Relaxed structures: Hf4Nb2TiC7

One point defect at a time was put into Hf4Nb2TiC7: C vacancy (site 6 of 7); Hf vacancy (site 1 of 4). The perfect cell has 28 atoms. Its lattice was held, and the atoms relaxed.

A neutral C vacancy (site 6 of 7) in Hf4Nb2TiC7 (Imm2), 28-atom cell, relaxed in r2SCAN:
27
Lattice="-3.2184 -4.5555 0 -3.2184 4.5555 0 -1.6092 2.2778 -11.2676" pbc="T T T"
C -6.437 2.278 -9.716
C -3.218 2.278 -9.716
Nb -3.153 -0.001 -9.608
Nb -3.284 4.556 -9.608
Hf -4.828 -2.237 -8.085
C -4.828 0 -8.127
Hf -4.828 2.237 -8.085
C -4.828 4.556 -8.132
Hf -6.437 0.001 -6.396
Hf -3.219 -0.001 -6.396
C -6.437 2.278 -6.435
C -3.218 2.278 -6.437
C -4.828 0 -4.76
C -1.609 0 -4.756
Hf -4.824 2.278 -4.808
Hf -1.613 2.277 -4.808
C -3.218 -2.278 -3.185
Ti -6.438 0.034 -3.198
Ti -3.218 -0.034 -3.198
C -3.218 2.278 -3.165
Hf -4.803 2.277 -1.669
Hf -1.634 2.278 -1.669
C -4.828 0 -1.601
C -1.609 0 -1.601
Nb -3.218 0.161 -0.029
C -3.218 2.278 -0.008
Nb -3.219 4.394 -0.029

A neutral C vacancy (site 6 of 7) in Hf4Nb2TiC7 (Imm2), 28-atom cell, relaxed in PBEsol:
27
Lattice="-3.1965 -4.5233 0 -3.1965 4.5233 0 -1.5983 2.2616 -11.1827" pbc="T T T"
C -6.393 2.262 -9.648
C -3.197 2.262 -9.648
Nb -3.139 -0.001 -9.541
Nb -3.254 4.524 -9.541
C -4.795 0 -8.065
C -4.795 4.523 -8.071
Hf -4.795 -2.227 -8.026
Hf -4.795 2.227 -8.026
Hf -6.393 0.001 -6.352
Hf -3.197 -0.001 -6.352
C -6.393 2.262 -6.387
C -3.197 2.262 -6.389
Hf -4.791 2.262 -4.77
Hf -1.602 2.261 -4.77
C -4.795 0 -4.717
C -1.598 0 -4.714
C -3.197 -2.262 -3.162
Ti -6.394 0.032 -3.172
Ti -3.196 -0.032 -3.172
C -3.197 2.262 -3.138
C -4.795 0 -1.591
C -1.598 0 -1.591
Hf -4.774 2.261 -1.65
Hf -1.619 2.262 -1.65
Nb -3.196 0.151 -0.03
C -3.197 2.262 -0.004
Nb -3.197 4.373 -0.03

A neutral Hf vacancy (site 1 of 4) in Hf4Nb2TiC7 (Imm2), 28-atom cell, relaxed in r2SCAN:
27
Lattice="-3.2184 -4.5555 0 -3.2184 4.5555 0 -1.6092 2.2778 -11.2676" pbc="T T T"
C -4.829 -0.001 -11.24
Nb -1.609 2.278 -11.186
C -4.827 4.556 -11.24
C -6.409 2.278 -9.786
C -3.246 2.277 -9.786
Nb -3.218 0 -9.628
Nb -3.218 4.556 -9.63
C -4.827 0.073 -8.139
C -4.828 4.482 -8.139
Hf -4.828 2.278 -8.037
Hf -3.218 0 -6.465
Hf -3.218 4.556 -6.465
C -6.378 2.278 -6.369
C -3.277 2.278 -6.369
Hf -1.609 2.278 -4.862
C -4.827 -0.014 -4.759
C -1.61 0.014 -4.759
Hf -4.828 2.278 -4.791
C -3.219 -2.285 -3.179
Ti -3.218 0 -3.226
C -3.218 2.285 -3.179
Ti -3.218 4.556 -3.214
C -4.822 -0.001 -1.617
C -1.615 0.001 -1.617
Hf -4.828 2.278 -1.61
Hf -1.609 2.278 -1.62
Nb -3.218 0 -0.029

A neutral Hf vacancy (site 1 of 4) in Hf4Nb2TiC7 (Imm2), 28-atom cell, relaxed in PBEsol:
27
Lattice="-3.1965 -4.5233 0 -3.1965 4.5233 0 -1.5983 2.2616 -11.1827" pbc="T T T"
C -4.796 0.002 -11.157
C -4.794 4.522 -11.157
Nb -1.598 2.262 -11.115
C -6.373 2.262 -9.694
C -3.217 2.261 -9.694
Nb -3.197 0 -9.565
Nb -3.197 4.523 -9.566
C -4.794 0.057 -8.074
C -4.795 4.466 -8.074
Hf -4.795 2.262 -7.988
Hf -3.197 0 -6.417
Hf -3.197 4.523 -6.416
C -6.344 2.262 -6.333
C -3.246 2.262 -6.333
Hf -4.795 2.262 -4.753
Hf -1.598 2.262 -4.815
C -4.794 -0.011 -4.721
C -1.599 0.011 -4.721
C -3.197 -2.268 -3.161
Ti -3.197 0 -3.196
C -3.196 2.268 -3.161
Ti -3.197 4.523 -3.187
C -4.791 -0.001 -1.605
C -1.602 0.001 -1.605
Hf -4.795 2.262 -1.591
Hf -1.598 2.262 -1.6
Nb -3.197 0 -0.029
